Relaxed structures: Rb2CdSnCl6

In Rb2CdSnCl6, a fraction x of the Rb atoms was replaced by K. Every composition used one cell of 10 atoms with 2 of these sites, and the atoms and the lattice relaxed.

Rb2CdSnCl6 (R-3), relaxed in HISS+SOC (our DFT code):
{"group": "R-3", "cell": {"a": 7.621, "c": 18.158}, "sites": [["Cd", "3a", 0, 0, 0], ["Cl", "18f", 0.0145, 0.4417, 0.7489], ["Rb", "6c", 0, 0, 0.2434], ["Sn", "3b", 0, 0, 0.5]]}

Rb2CdSnCl6 (R-3), relaxed in LDA (CP2K):
{"group": "R-3", "cell": {"a": 7.532, "c": 17.314}, "sites": [["Cd", "3a", 0, 0, 0], ["Cl", "18f", 0.0149, 0.4316, 0.7501], ["Rb", "6c", 0, 0, 0.2437], ["Sn", "3b", 0, 0, 0.5]]}

KRbCdSnCl6 (R3), relaxed in PBEsol (our DFT code):
{"group": "R3", "cell": {"a": 7.521, "c": 17.897}, "sites": [["Cd", "3a", 0, 0, 0.9994], ["Cl", "9b", 0.0186, 0.4385, 0.7528], ["Cl", "9b", 0.0885, 0.7403, 0.5861], ["K", "3a", 0, 0, 0.2273], ["Rb", "3a", 0, 0, 0.7554], ["Sn", "3a", 0, 0, 0.5013]]}

KRbCdSnCl6 (R3), relaxed in HISS+SOC (our DFT code):
{"group": "R3", "cell": {"a": 7.568, "c": 18.162}, "sites": [["Cd", "3a", 0, 0, 0.9993], ["Cl", "9b", 0.0188, 0.4399, 0.753], ["Cl", "9b", 0.0896, 0.7417, 0.5872], ["K", "3a", 0, 0, 0.227], ["Rb", "3a", 0, 0, 0.7519], ["Sn", "3a", 0, 0, 0.5011]]}

KRbCdSnCl6 (R3), relaxed in LDA (CP2K):
{"group": "R3", "cell": {"a": 7.475, "c": 17.339}, "sites": [["Cd", "3a", 0, 0, 0.9983], ["Cl", "9b", 0.0209, 0.432, 0.7542], ["Cl", "9b", 0.0792, 0.7321, 0.5857], ["K", "3a", 0, 0, 0.228], ["Rb", "3a", 0, 0, 0.7531], ["Sn", "3a", 0, 0, 0.5006]]}

K2CdSnCl6 (R-3), relaxed in PBEsol (our DFT code):
{"group": "R-3", "cell": {"a": 7.474, "c": 17.877}, "sites": [["Cd", "3a", 0, 0, 0], ["Cl", "18f", 0.0196, 0.4211, 0.7511], ["K", "6c", 0, 0, 0.2259], ["Sn", "3b", 0, 0, 0.5]]}

K2CdSnCl6 (R-3), relaxed in r2SCAN (our DFT code):
{"group": "R-3", "cell": {"a": 7.548, "c": 17.942}, "sites": [["Cd", "3a", 0, 0, 0], ["Cl", "18f", 0.0193, 0.4209, 0.7508], ["K", "6c", 0, 0, 0.2282], ["Sn", "3b", 0, 0, 0.5]]}

K2CdSnCl6 (R-3), relaxed in HISS+SOC (our DFT code):
{"group": "R-3", "cell": {"a": 7.525, "c": 18.104}, "sites": [["Cd", "3a", 0, 0, 0], ["Cl", "18f", 0.02, 0.4222, 0.7509], ["K", "6c", 0, 0, 0.2259], ["Sn", "3b", 0, 0, 0.5]]}
